Orthorhombic Mg3B5C from first principles

The starting structure is that of MgB2 (P6/mmm), with 1/6 of the B replaced by C in one ordered arrangement.

The geometry is from PBE (GPAW, 550 eV cutoff) under symmetry constraints. Values from the machine-learned potential PET-OMAD-S follow a separate relaxation.

Computing times, on virtual CPUs of a shared server
Method | k-points | One run
PBE (GPAW) | 10×9×10 | 4.3 min on 6 CPUs
r2SCAN (VASP) | 10×9×10 | not given
PET-OMAD-S | n/a | under 1 s on 1 CPU
One run is the wall time to compute the 9-atom cell from scratch, at fixed geometry with those k-points, plus any analysis of its bands, orbitals and charges, which differs between methods.

The density of states is a broadened average over interpolated bands, and can be 20% or more from the value at the Fermi level itself. The formation energy's elemental references include diamond-cubic C.

{"space_group": "Amm2 (No. 38)", "abc_angstrom": [3.515, 3.007, 15.69], "angles": [90, 90, 90], "sites": [["B", "2b", 0.5, 0, 0.4482], ["B", "2b", 0.5, 0, 0.8913], ["B", "2b", 0.5, 0, 0.7779], ["B", "2b", 0.5, 0, 0.2204], ["B", "2b", 0.5, 0, 0.1084], ["C", "2b", 0.5, 0, 0.5538], ["Mg", "2a", 0, 0, 0.9982], ["Mg", "2a", 0, 0, 0.3333], ["Mg", "2a", 0, 0, 0.6685]]}

Property | PBE | PET-OMAD-S
Formation energy (eV/atom) | −0.114 | −0.128
Volume per atom (Å³) | 9.21 | 9.08
Bulk modulus (GPa) | n/a | 163
Density of states at E_F (states/eV per atom) | 0.15 | n/a

It has no band gap in PBE.

At 0 K, PET-OMAD-S finds no imaginary vibration in a supercell of 72 atoms.